Relaxed structures: Ti2CoAuGe2

In Ti2CoAuGe2, one Au atom in 4 was replaced by Zn or Ag. All runs used one cell of 24 atoms, in which the atoms and the lattice relaxed.

Zn substituting for Au in Ti2CoAuGe2 (Pmn21), 1 in 4, relaxed in PBEsol (VASP):
24
Lattice="-3.7843 6.2825 -0.0094 -3.7843 -6.2825 0.0094 3.7843 -0.0111 7.3612" pbc="T T T"
Co -5.677 0.618 0.44
Co -1.892 0.662 0.412
Ge -1.892 3.094 0.916
Ge -1.892 -3.148 1.045
Ti -3.797 -1.292 1.34
Ti -3.772 4.99 1.331
Ti -3.787 1.724 2.337
Ti 0.002 1.724 2.337
Ge -1.892 0.05 2.716
Ge -5.677 0.066 2.77
Au -1.892 3.847 3.245
Zn -1.892 -2.341 3.288
Co -3.753 -0.675 4.092
Co -0.031 -0.675 4.092
Ge -0.051 -3.107 4.593
Ge 0.051 3.176 4.583
Ti -1.892 -4.975 5.03
Ti -1.892 1.26 4.997
Ti 1.892 -1.76 6.042
Ti -1.892 -1.745 6.053
Ge -3.792 -0.082 6.419
Ge 0.007 -0.082 6.419
Au 0.042 -3.872 6.922
Au -0.042 2.41 6.913

Ag substituting for Au in Ti2CoAuGe2 (Pmn21), 1 in 4, relaxed in PBEsol (VASP):
24
Lattice="-3.7849 6.3006 -0.006 -3.7849 -6.3006 0.006 3.7849 -0.0071 7.4125" pbc="T T T"
Co -5.677 0.628 0.438
Co -1.892 0.65 0.436
Ge -1.892 3.116 0.934
Ge -1.892 -3.168 0.972
Ti -3.798 -1.28 1.334
Ti -3.772 5.02 1.328
Ti -3.775 1.73 2.361
Ti -0.01 1.73 2.361
Ge -5.677 0.077 2.771
Ge -1.892 0.05 2.762
Ag -1.892 -2.415 3.278
Au -1.892 3.878 3.258
Co -3.79 -0.644 4.143
Co 0.005 -0.644 4.143
Ge -0.01 -3.122 4.648
Ge 0.01 3.178 4.642
Ti -1.892 1.271 5.04
Ti -1.892 -5.011 5.055
Ti 1.892 -1.75 6.076
Ti -1.892 -1.747 6.094
Ge -3.789 -0.076 6.467
Ge 0.004 -0.076 6.467
Au 0.015 -3.891 6.973
Au -0.015 2.41 6.967
